Relaxed structures: In2GaAlSb4

In In2GaAlSb4, every Sb atom was replaced by P or As. Each began in the structure of In2GaAlSb4, and the atoms and the lattice relaxed within its symmetry.

In2GaAlP4 (P-4m2), relaxed in LDA (ABINIT):
{"group": "P-4m2", "cell": {"a": 3.965, "c": 11.238}, "sites": [["Al", "1d", 0, 0, 0.5], ["Ga", "1a", 0, 0, 0], ["In", "2f", 0.5, 0.5, 0.2498], ["P", "2g", 0, 0.5, 0.1143], ["P", "2g", 0, 0.5, 0.6143]]}

In2GaAlAs4 (P-4m2), relaxed in LDA (ABINIT):
{"group": "P-4m2", "cell": {"a": 4.118, "c": 11.59}, "sites": [["Al", "1d", 0, 0, 0.5], ["As", "2g", 0, 0.5, 0.115], ["As", "2g", 0, 0.5, 0.6145], ["Ga", "1a", 0, 0, 0], ["In", "2f", 0.5, 0.5, 0.25]]}
